Relaxed structures: Hf2GeSiO8

Shear strain was applied to Hf2GeSiO8 between [001] and [010]. The strain is the decrease of the right angle between them, in hundredths of a radian. Indices refer to the conventional cell of the ordered crystal (Pm). Only the atoms relaxed in the strained cells.

Hf2GeSiO8 (Pm), +1.5% shear strain between [001] and [010], relaxed in PBEsol (VASP):
12
Lattice="-0.0386 -0.0003 -4.5255 0.0227 3.0245 0 9.181 0.0688 -0.0003" pbc="T T T"
Si 0.085 3.02 -4.521
O 0.888 1.521 -3.676
O 5.424 1.54 -3.605
O 8.012 3.083 -3.307
O 2.992 3.044 -3.076
Hf 7.05 1.57 -2.277
Ge 2.122 1.53 -2.246
O 6.079 0.061 -1.358
O 1.289 3.031 -1.315
O 3.516 1.544 -0.977
O 8.49 1.574 -0.798
Hf 4.499 3.055 0

Hf2GeSiO8 (Pm), +3% shear strain between [001] and [010], relaxed in PBEsol (VASP):
12
Lattice="-0.0386 -0.0006 -4.5255 0.0454 3.0245 0 9.181 0.1377 -0.0003" pbc="T T T"
Si 0.107 3.015 -4.521
O 0.901 1.53 -3.678
O 5.435 1.568 -3.604
O 8.036 3.142 -3.306
O 3.017 3.064 -3.075
Hf 7.061 1.628 -2.277
Ge 2.133 1.547 -2.246
O 6.08 0.122 -1.357
O 1.31 3.037 -1.317
O 3.527 1.576 -0.976
O 8.499 1.636 -0.796
Hf 4.522 3.086 0

Hf2GeSiO8 (Pm), +4.5% shear strain between [001] and [010], relaxed in PBEsol (VASP):
12
Lattice="-0.0386 -0.0009 -4.5255 0.0681 3.0245 0 9.181 0.2065 -0.0003" pbc="T T T"
Si 0.128 3.009 -4.523
O 0.916 1.539 -3.68
O 5.446 1.596 -3.602
O 8.06 3.2 -3.305
O 3.042 3.085 -3.073
Hf 7.072 1.685 -2.278
Ge 2.146 1.565 -2.248
O 6.081 0.182 -1.356
O 1.329 3.043 -1.319
O 3.538 1.608 -0.975
O 8.507 1.697 -0.794
Hf 4.545 3.117 -0.001
